Relaxed structures: Sn3Pb3C4Ge2

In Sn3Pb3C4Ge2, every Sn atom was replaced by Zr, Hf or Ta. Each began in the structure of Sn3Pb3C4Ge2, and the atoms and the lattice relaxed within its symmetry.

Sn3Pb3C4Ge2 (P3m1), unstable to distortion according to a learned potential, relaxed in r2SCAN+rVV10 (VASP):
{"group": "P3m1", "cell": {"a": 3.662, "c": 21.863}, "sites": [["C", "1b", "1/3", "2/3", 0.5337], ["C", "1b", "1/3", "2/3", 0.9949], ["C", "1c", "2/3", "1/3", 0.1387], ["C", "1c", "2/3", "1/3", 0.6661], ["Ge", "1a", 0, 0, 0.374], ["Ge", "1a", 0, 0, 0.8321], ["Pb", "1a", 0, 0, 0.9611], ["Pb", "1b", "1/3", "2/3", 0.1047], ["Pb", "1c", "2/3", "1/3", 0.2495], ["Sn", "1a", 0, 0, 0.4982], ["Sn", "1b", "1/3", "2/3", 0.6321], ["Sn", "1c", "2/3", "1/3", 0.7649]]}

Sn3Pb3C4Ge2 (P3m1), unstable to distortion according to a learned potential, relaxed in rev-vdW-DF2 (Quantum ESPRESSO):
{"group": "P3m1", "cell": {"a": 3.693, "c": 22.086}, "sites": [["C", "1b", "1/3", "2/3", 0.5327], ["C", "1b", "1/3", "2/3", 0.9962], ["C", "1c", "2/3", "1/3", 0.1404], ["C", "1c", "2/3", "1/3", 0.6648], ["Ge", "1a", 0, 0, 0.373], ["Ge", "1a", 0, 0, 0.832], ["Pb", "1a", 0, 0, 0.9621], ["Pb", "1b", "1/3", "2/3", 0.1059], ["Pb", "1c", "2/3", "1/3", 0.2508], ["Sn", "1a", 0, 0, 0.4974], ["Sn", "1b", "1/3", "2/3", 0.6311], ["Sn", "1c", "2/3", "1/3", 0.7637]]}

Zr3Pb3C4Ge2 (P3m1), unstable to distortion according to a learned potential, relaxed in rev-vdW-DF2 (Quantum ESPRESSO):
{"group": "P3m1", "cell": {"a": 3.635, "c": 21.443}, "sites": [["C", "1b", "1/3", "2/3", 0.0119], ["C", "1b", "1/3", "2/3", 0.5159], ["C", "1c", "2/3", "1/3", 0.1594], ["C", "1c", "2/3", "1/3", 0.653], ["Ge", "1a", 0, 0, 0.3559], ["Ge", "1a", 0, 0, 0.8426], ["Pb", "1a", 0, 0, 0.9711], ["Pb", "1b", "1/3", "2/3", 0.1187], ["Pb", "1c", "2/3", "1/3", 0.2669], ["Zr", "1a", 0, 0, 0.4856], ["Zr", "1b", "1/3", "2/3", 0.6191], ["Zr", "1c", "2/3", "1/3", 0.7499]]}

Hf3Pb3C4Ge2 (P3m1), unstable to distortion according to a learned potential, relaxed in rev-vdW-DF2 (Quantum ESPRESSO):
{"group": "P3m1", "cell": {"a": 3.613, "c": 21.347}, "sites": [["C", "1b", "1/3", "2/3", 0.0111], ["C", "1b", "1/3", "2/3", 0.5171], ["C", "1c", "2/3", "1/3", 0.1596], ["C", "1c", "2/3", "1/3", 0.6515], ["Ge", "1a", 0, 0, 0.3587], ["Ge", "1a", 0, 0, 0.8404], ["Hf", "1a", 0, 0, 0.4876], ["Hf", "1b", "1/3", "2/3", 0.6196], ["Hf", "1c", "2/3", "1/3", 0.7482], ["Pb", "1a", 0, 0, 0.9697], ["Pb", "1b", "1/3", "2/3", 0.1184], ["Pb", "1c", "2/3", "1/3", 0.268]]}

Ta3Pb3C4Ge2 (P3m1), unstable to distortion according to a learned potential, relaxed in r2SCAN+rVV10 (VASP):
{"group": "P3m1", "cell": {"a": 3.476, "c": 21.713}, "sites": [["C", "1b", "1/3", "2/3", 0.5329], ["C", "1b", "1/3", "2/3", 0.9992], ["C", "1c", "2/3", "1/3", 0.1467], ["C", "1c", "2/3", "1/3", 0.6543], ["Ge", "1a", 0, 0, 0.3846], ["Ge", "1a", 0, 0, 0.8306], ["Pb", "1a", 0, 0, 0.956], ["Pb", "1b", "1/3", "2/3", 0.1042], ["Pb", "1c", "2/3", "1/3", 0.2552], ["Ta", "1a", 0, 0, 0.5064], ["Ta", "1b", "1/3", "2/3", 0.6313], ["Ta", "1c", "2/3", "1/3", 0.7485]]}

Ta3Pb3C4Ge2 (P3m1), unstable to distortion according to a learned potential, relaxed in rev-vdW-DF2 (Quantum ESPRESSO):
{"group": "P3m1", "cell": {"a": 3.491, "c": 21.798}, "sites": [["C", "1b", "1/3", "2/3", 0.5327], ["C", "1b", "1/3", "2/3", 0.9994], ["C", "1c", "2/3", "1/3", 0.1485], ["C", "1c", "2/3", "1/3", 0.6528], ["Ge", "1a", 0, 0, 0.3849], ["Ge", "1a", 0, 0, 0.8291], ["Pb", "1a", 0, 0, 0.9555], ["Pb", "1b", "1/3", "2/3", 0.1051], ["Pb", "1c", "2/3", "1/3", 0.2575], ["Ta", "1a", 0, 0, 0.507], ["Ta", "1b", "1/3", "2/3", 0.6308], ["Ta", "1c", "2/3", "1/3", 0.7467]]}
